Monoclinic Eu2SmGa11 from first principles

The starting structure is that of Sm3Zn11 (Immm), with the Sm on one of its sites replaced by Eu, and Zn replaced by Ga.

VASP relaxed the atoms and the lattice in PBE+U, with PBE PAW potentials (Ga_d, Sm_3, Eu), a 520 eV cutoff, Gaussian smearing of 0.1 eV, U = 6 eV on Eu f and 3×3×3 k-points along the computed cell's own vectors. The spins are collinear and spin–orbit coupling is left out, so no moment has an orbital part. An atom's moment is the part within a sphere round it, so the atoms' moments needn't add up to the cell's. In a test, a search of spin orders like the one below ended with antiparallel spins for three in four known antiferromagnets, and with parallel ones for seven in eight ferromagnets.

Computing times, on virtual CPUs of a shared server
Method | k-points | Work | Runs | Total CPU time
PBE+U (VASP) | 3×3×3 | 1 cell of 28 atoms, relaxed | 13 | 63 h
A total includes any relaxation, mostly from another method's geometry, and further runs for band edges, spin states, other properties or references, whose cells and meshes can differ.

The relaxed crystal lies within 0.1 Å of the higher symmetry Immm. In a test of crystals so near a higher symmetry, about one in twenty had stopped over 1 meV per atom short of its minimum. The 4f electrons of Sm are frozen in the core, as in Sm³⁺, so no computed moment includes theirs. By Hund's rules the free ion has 0.71 μB, from spin and orbit together, and a crystal's field can lower that. The PBE+U formation energy is against the pure elements, each relaxed by the same method, and has no fitted corrections. In a test on known compounds, such values lay typically 0.05 eV per atom from measured enthalpies, and over 0.18 in one case of ten. It doesn't show whether the crystal is stable against other compounds.

The crystal is monoclinic (C2/m). Its 28-atom cell in POSCAR format:
Eu2SmGa11
1.0
-2.189 5.0774 -6.4876
2.189 -5.0774 -6.4876
-8.8052 -0.0211 0
Ga Sm Eu
22 2 4
Direct
0.5 0.5 0.75
0.285 0.715 0.6096
0.715 0.285 0.8904
0.2874 0.0359 0.689
0.7126 0.9641 0.811
0.0359 0.2874 0.811
0.9641 0.7126 0.689
0.5846 0.1255 0.634
0.4154 0.8745 0.866
0.1255 0.5846 0.866
0.8745 0.4154 0.634
0.5 0.5 0.25
0.285 0.715 0.1096
0.715 0.285 0.3904
0.2874 0.0359 0.189
0.7126 0.9641 0.311
0.0359 0.2874 0.311
0.9641 0.7126 0.189
0.5846 0.1255 0.134
0.4154 0.8745 0.366
0.1255 0.5846 0.366
0.8745 0.4154 0.134
0 0 0
0 0 0.5
0.6821 0.6821 0
0.3179 0.3179 0
0.6821 0.6821 0.5
0.3179 0.3179 0.5

Spin moments in μB, without the 4f electrons of Sm, in the same order of atoms:
PBE+U: 0.00 0.00 0.00 0.00 0.00 0.00 0.00 0.00 0.00 0.00 0.00 0.00 0.00 0.00 0.00 0.00 0.00 0.00 0.00 0.00 0.00 0.00 0.00 0.00 6.72 −6.72 −6.72 6.72

Property | Method and value
Net spin moment of the 28-atom cell, without the 4f electrons of Sm | PBE+U gives 0.00 μB
Formation energy | PBE+U gives −0.422 eV/atom
Volume | PBE+U gives 20.74 Å³ per atom

In PBE+U the state given has antiparallel spins that cancel, and no gap or one of under 0.1 eV. Its spins started with sizes of 7 μB on Eu. The cell was doubled to hold this order. The crystal was first relaxed from a start with parallel spins, and two other patterns of signs were then tried at that geometry. The lower lay 3 meV per atom of Eu below the first state, so it was relaxed in its turn and is the one given. The first had parallel spins, with a net moment of 28.22 μB for this cell. So small a difference leaves the true order open. The relaxation kept the symmetry of the atoms and their starting spins. Any distortions of under 0.02 Å were then averaged out. The crystal started in the space group Immm and ended in C2/m. That change may belong to this one state at 0 K, and need not be seen in a sample.